Crystal record: PtCoSTe (R3m)

PtCoSTe was modelled from PtNiSTe (R3m; itself made from NiTe by substitution) by replacing Ni by Co.

We optimised the atoms and lattice with plane-wave rev-vdW-DF2 in VASP, keeping the symmetry.

Computing times, on virtual CPUs of a shared server
Method | k-points | One run
rev-vdW-DF2 (VASP) | 12×12×12 | 2.8 min on 1 CPU
One run is the wall time to compute the 4-atom cell from scratch, at fixed geometry with those k-points, plus any analysis of its bands, orbitals and charges, which differs between methods.

The density of states is a broadened average over interpolated bands, and can be 20% or more from the value at the Fermi level itself. The properties listed below are for a state with no moment on Co. The formation energy's elemental references include the S8 molecule. The Fermi velocity is from interpolated bands, which at times puts it 10 to 20% too low.

Method | Formation energy (eV/atom) | Volume per atom (Å³) | Density of states at E_F (states/eV per atom) | Mean Fermi velocity (10⁵ m/s)
rev-vdW-DF2 | −0.109 | 20.22 | 0.86 | 3.5

It has no band gap in rev-vdW-DF2, and the states at the Fermi level are mainly Co d and Pt d.

data_PtCoSTe
_symmetry_space_group_name_H-M 'R3m'
_symmetry_Int_Tables_number 160
_cell_length_a 3.87
_cell_length_b 3.87
_cell_length_c 18.709
_cell_angle_alpha 90
_cell_angle_beta 90
_cell_angle_gamma 120
loop_
_atom_site_label
_atom_site_fract_x
_atom_site_fract_y
_atom_site_fract_z
S1 0 0 0.7506
Co1 0 0 0.8682
Te1 0 0 0.2627
Pt1 0 0 0.1185